Relaxed structures: BaPdAgSn2

In BaPdAgSn2, one Pd atom in 6 was replaced by Fe, Co or Au. All runs used one cell of 30 atoms, in which the atoms and the lattice relaxed.

BaPdAgSn2 (Cmme), relaxed in PBEsol:
{"group": "Cmme", "cell": {"a": 6.698, "b": 6.711, "c": 10.949}, "sites": [["Ag", "4a", 0.25, 0, 0], ["Ba", "4g", 0, 0.25, 0.249], ["Pd", "4g", 0, 0.25, 0.6198], ["Sn", "4b", 0.25, 0, 0.5], ["Sn", "4g", 0, 0.25, 0.8635]]}

Fe substituting for Pd in BaPdAgSn2 (Cmme), 1 in 6, spin-polarized, relaxed in PBEsol:
{"group": "Cmm2", "cell": {"a": 6.715, "b": 20.092, "c": 10.885}, "sites": [["Ag", "4c", 0.25, 0.25, 0.0008], ["Ag", "8f", 0.2396, 0.0817, 0.9985], ["Ba", "2a", 0, 0, 0.2477], ["Ba", "2b", 0, 0.5, 0.7518], ["Ba", "4e", 0, 0.168, 0.7514], ["Ba", "4e", 0, 0.3348, 0.2494], ["Fe", "2a", 0, 0, 0.6129], ["Pd", "2b", 0, 0.5, 0.3796], ["Pd", "4e", 0, 0.1671, 0.3822], ["Pd", "4e", 0, 0.3339, 0.6206], ["Sn", "2a", 0, 0, 0.8474], ["Sn", "2b", 0, 0.5, 0.1332], ["Sn", "4c", 0.25, 0.25, 0.5014], ["Sn", "4e", 0, 0.1676, 0.1379], ["Sn", "4e", 0, 0.3344, 0.8665], ["Sn", "8f", 0.247, 0.0821, 0.5032]]}

Fe substituting for Pd in BaPdAgSn2 (Cmme), 1 in 6, spin-polarized, relaxed in r2SCAN (doubtful):
{"group": "Cmm2", "cell": {"a": 6.791, "b": 20.366, "c": 11.055}, "sites": [["Ag", "4c", 0.25, 0.25, 0.0004], ["Ag", "8f", 0.2474, 0.0827, 0.9996], ["Ba", "2a", 0, 0, 0.2481], ["Ba", "2b", 0, 0.5, 0.7521], ["Ba", "4e", 0, 0.1675, 0.7522], ["Ba", "4e", 0, 0.3339, 0.2479], ["Fe", "2a", 0, 0, 0.6157], ["Pd", "2b", 0, 0.5, 0.382], ["Pd", "4e", 0, 0.1674, 0.3824], ["Pd", "4e", 0, 0.3333, 0.6186], ["Sn", "2a", 0, 0, 0.8573], ["Sn", "2b", 0, 0.5, 0.1371], ["Sn", "4c", 0.25, 0.25, 0.5006], ["Sn", "4e", 0, 0.1671, 0.1377], ["Sn", "4e", 0, 0.3333, 0.8638], ["Sn", "8f", 0.2499, 0.4163, 0.5004]]}

Co substituting for Pd in BaPdAgSn2 (Cmme), 1 in 6, relaxed in PBEsol:
{"group": "Cmm2", "cell": {"a": 6.706, "b": 20.08, "c": 10.846}, "sites": [["Ag", "4c", 0.25, 0.25, 0.0008], ["Ag", "8f", 0.2357, 0.0807, 0.9975], ["Ba", "2a", 0, 0, 0.248], ["Ba", "2b", 0, 0.5, 0.751], ["Ba", "4e", 0, 0.1684, 0.7513], ["Ba", "4e", 0, 0.3354, 0.2504], ["Co", "2a", 0, 0, 0.6116], ["Pd", "2b", 0, 0.5, 0.3803], ["Pd", "4e", 0, 0.1667, 0.3829], ["Pd", "4e", 0, 0.3347, 0.62], ["Sn", "2a", 0, 0, 0.841], ["Sn", "2b", 0, 0.5, 0.1323], ["Sn", "4c", 0.25, 0.25, 0.5015], ["Sn", "4e", 0, 0.1675, 0.1381], ["Sn", "4e", 0, 0.3355, 0.8672], ["Sn", "8f", 0.2428, 0.0806, 0.5053]]}

Co substituting for Pd in BaPdAgSn2 (Cmme), 1 in 6, relaxed in r2SCAN:
{"group": "Cmm2", "cell": {"a": 6.789, "b": 20.32, "c": 10.964}, "sites": [["Ag", "4c", 0.25, 0.25, 0.0007], ["Ag", "8f", 0.2375, 0.0814, 0.9976], ["Ba", "2a", 0, 0, 0.2462], ["Ba", "2b", 0, 0.5, 0.7521], ["Ba", "4e", 0, 0.1682, 0.7517], ["Ba", "4e", 0, 0.3356, 0.2505], ["Co", "2a", 0, 0, 0.6124], ["Pd", "2b", 0, 0.5, 0.3822], ["Pd", "4e", 0, 0.1667, 0.3845], ["Pd", "4e", 0, 0.335, 0.6172], ["Sn", "2a", 0, 0, 0.8418], ["Sn", "2b", 0, 0.5, 0.1329], ["Sn", "4c", 0.25, 0.25, 0.5013], ["Sn", "4e", 0, 0.1677, 0.1389], ["Sn", "4e", 0, 0.3348, 0.8654], ["Sn", "8f", 0.2413, 0.0801, 0.5054]]}

Au substituting for Pd in BaPdAgSn2 (Cmme), 1 in 6, relaxed in PBEsol:
{"group": "Cmm2", "cell": {"a": 6.709, "b": 20.107, "c": 11.013}, "sites": [["Ag", "4c", 0.25, 0.25, 0.9989], ["Ag", "8f", 0.2387, 0.4142, 0.0012], ["Au", "2a", 0, 0, 0.6322], ["Ba", "2a", 0, 0, 0.2467], ["Ba", "2b", 0, 0.5, 0.751], ["Ba", "4e", 0, 0.1653, 0.7507], ["Ba", "4e", 0, 0.3323, 0.2485], ["Pd", "2b", 0, 0.5, 0.3808], ["Pd", "4e", 0, 0.1665, 0.3787], ["Pd", "4e", 0, 0.3331, 0.6178], ["Sn", "2a", 0, 0, 0.8803], ["Sn", "2b", 0, 0.5, 0.1389], ["Sn", "4c", 0.25, 0.25, 0.4988], ["Sn", "4e", 0, 0.1665, 0.1354], ["Sn", "4e", 0, 0.3313, 0.8596], ["Sn", "8f", 0.2482, 0.4157, 0.4971]]}

Au substituting for Pd in BaPdAgSn2 (Cmme), 1 in 6, relaxed in r2SCAN:
{"group": "Cmm2", "cell": {"a": 6.79, "b": 20.349, "c": 11.134}, "sites": [["Ag", "4c", 0.25, 0.25, 0.999], ["Ag", "8f", 0.24, 0.4145, 0.0012], ["Au", "2a", 0, 0, 0.6299], ["Ba", "2a", 0, 0, 0.2468], ["Ba", "2b", 0, 0.5, 0.7515], ["Ba", "4e", 0, 0.1654, 0.751], ["Ba", "4e", 0, 0.3324, 0.2478], ["Pd", "2b", 0, 0.5, 0.3822], ["Pd", "4e", 0, 0.1666, 0.3805], ["Pd", "4e", 0, 0.333, 0.6167], ["Sn", "2a", 0, 0, 0.8784], ["Sn", "2b", 0, 0.5, 0.1391], ["Sn", "4c", 0.25, 0.25, 0.4989], ["Sn", "4e", 0, 0.1666, 0.1362], ["Sn", "4e", 0, 0.3316, 0.8595], ["Sn", "8f", 0.2474, 0.4155, 0.497]]}

Au substituting for Pd in BaPdAgSn2 (Cmme), 1 in 6, relaxed in HSE06:
{"group": "Cmm2", "cell": {"a": 6.782, "b": 20.334, "c": 11.163}, "sites": [["Ag", "4c", 0.25, 0.25, 0.999], ["Ag", "8f", 0.2406, 0.4144, 0.0012], ["Au", "2a", 0, 0, 0.63], ["Ba", "2a", 0, 0, 0.2469], ["Ba", "2b", 0, 0.5, 0.7512], ["Ba", "4e", 0, 0.1655, 0.7503], ["Ba", "4e", 0, 0.3325, 0.2486], ["Pd", "2b", 0, 0.5, 0.3825], ["Pd", "4e", 0, 0.1666, 0.3814], ["Pd", "4e", 0, 0.3332, 0.6157], ["Sn", "2a", 0, 0, 0.8775], ["Sn", "2b", 0, 0.5, 0.1399], ["Sn", "4c", 0.25, 0.25, 0.4989], ["Sn", "4e", 0, 0.1668, 0.1377], ["Sn", "4e", 0, 0.3316, 0.8583], ["Sn", "8f", 0.2478, 0.4157, 0.4968]]}

Au substituting for Pd in BaPdAgSn2 (Cmme), 1 in 6, relaxed in HISS:
{"group": "Cmm2", "cell": {"a": 6.766, "b": 20.294, "c": 11.151}, "sites": [["Ag", "4c", 0.25, 0.25, 0.999], ["Ag", "8f", 0.2411, 0.4144, 0.0011], ["Au", "2a", 0, 0, 0.6297], ["Ba", "2a", 0, 0, 0.2469], ["Ba", "2b", 0, 0.5, 0.7511], ["Ba", "4e", 0, 0.1655, 0.7503], ["Ba", "4e", 0, 0.3327, 0.2488], ["Pd", "2b", 0, 0.5, 0.3829], ["Pd", "4e", 0, 0.1666, 0.3819], ["Pd", "4e", 0, 0.3332, 0.6153], ["Sn", "2a", 0, 0, 0.8768], ["Sn", "2b", 0, 0.5, 0.1397], ["Sn", "4c", 0.25, 0.25, 0.499], ["Sn", "4e", 0, 0.1669, 0.1378], ["Sn", "4e", 0, 0.3317, 0.8583], ["Sn", "8f", 0.2481, 0.4159, 0.4969]]}
